Relaxed structures: BaIr2B2

In BaIr2B2, one B atom in 10 was replaced by C, O or Cl. All runs used one cell of 25 atoms, in which the atoms and the lattice relaxed.

BaIr2B2 (I4/mmm), relaxed in r2SCAN (VASP):
{"group": "I4/mmm", "cell": {"a": 3.943, "c": 11.451}, "sites": [["B", "4e", 0, 0, 0.3179], ["Ba", "2a", 0, 0, 0], ["Ir", "4d", 0, 0.5, 0.25]]}

C substituting for B in BaIr2B2 (I4/mmm), 1 in 10, relaxed in r2SCAN (VASP):
{"group": "I4", "cell": {"a": 8.773, "c": 11.463}, "sites": [["B", "2a", 0, 0, 0.1157], ["B", "8c", 0.0999, 0.2997, 0.6207], ["B", "8c", 0.1003, 0.3013, 0.9816], ["Ba", "2a", 0, 0, 0.802], ["Ba", "8c", 0.0998, 0.297, 0.2999], ["C", "2a", 0, 0, 0.4744], ["Ir", "4b", 0, 0.5, 0.0517], ["Ir", "8c", 0.0985, 0.8024, 0.5487], ["Ir", "8c", 0.1012, 0.7996, 0.0503]]}

C substituting for B in BaIr2B2 (I4/mmm), 1 in 10, relaxed in PBEsol (VASP):
{"group": "I4", "cell": {"a": 8.713, "c": 11.282}, "sites": [["B", "2a", 0, 0, 0.1187], ["B", "8c", 0.1001, 0.3012, 0.9784], ["B", "8c", 0.1001, 0.3001, 0.6235], ["Ba", "2a", 0, 0, 0.8018], ["Ba", "8c", 0.0998, 0.2972, 0.2996], ["C", "2a", 0, 0, 0.4756], ["Ir", "4b", 0, 0.5, 0.0514], ["Ir", "8c", 0.0984, 0.8024, 0.5488], ["Ir", "8c", 0.1012, 0.7997, 0.05]]}

O substituting for B in BaIr2B2 (I4/mmm), 1 in 10, relaxed in r2SCAN (VASP):
{"group": "I4", "cell": {"a": 8.972, "c": 11.304}, "sites": [["B", "2a", 0, 0, 0.145], ["B", "8c", 0.1002, 0.298, 0.6111], ["B", "8c", 0.1027, 0.3002, 0.0027], ["Ba", "2a", 0, 0, 0.8047], ["Ba", "8c", 0.0942, 0.2849, 0.3097], ["Ir", "4b", 0, 0.5, 0.0571], ["Ir", "8c", 0.0976, 0.7986, 0.0543], ["Ir", "8c", 0.1035, 0.7941, 0.5642], ["O", "2a", 0, 0, 0.2678]]}

O substituting for B in BaIr2B2 (I4/mmm), 1 in 10, relaxed in PBEsol (VASP):
{"group": "I4", "cell": {"a": 8.881, "c": 11.179}, "sites": [["B", "2a", 0, 0, 0.1456], ["B", "8c", 0.1005, 0.299, 0.6158], ["B", "8c", 0.1037, 0.3007, 0.9984], ["Ba", "2a", 0, 0, 0.8049], ["Ba", "8c", 0.0955, 0.2852, 0.3092], ["Ir", "4b", 0, 0.5, 0.0566], ["Ir", "8c", 0.0975, 0.7988, 0.0541], ["Ir", "8c", 0.1024, 0.7963, 0.5639], ["O", "2a", 0, 0, 0.2704]]}

Cl substituting for B in BaIr2B2 (I4/mmm), 1 in 10, relaxed in r2SCAN (VASP):
{"group": "I4", "cell": {"a": 8.982, "c": 11.507}, "sites": [["B", "2a", 0, 0, 0.1026], ["B", "8c", 0.098, 0.2975, 0.6145], ["B", "8c", 0.1042, 0.3025, 0.9983], ["Ba", "2a", 0, 0, 0.8047], ["Ba", "8c", 0.1062, 0.3077, 0.3046], ["Cl", "2a", 0, 0, 0.3298], ["Ir", "4b", 0, 0.5, 0.057], ["Ir", "8c", 0.097, 0.7975, 0.0536], ["Ir", "8c", 0.1055, 0.7936, 0.5663]]}

Cl substituting for B in BaIr2B2 (I4/mmm), 1 in 10, relaxed in PBEsol (VASP):
{"group": "I4", "cell": {"a": 8.895, "c": 11.227}, "sites": [["B", "2a", 0, 0, 0.1299], ["B", "8c", 0.0988, 0.2971, 0.6164], ["B", "8c", 0.1035, 0.2998, 0.9953], ["Ba", "2a", 0, 0, 0.8046], ["Ba", "8c", 0.1089, 0.3116, 0.3058], ["Cl", "2a", 0, 0, 0.3109], ["Ir", "4b", 0, 0.5, 0.0557], ["Ir", "8c", 0.097, 0.7986, 0.0576], ["Ir", "8c", 0.1032, 0.7961, 0.5607]]}
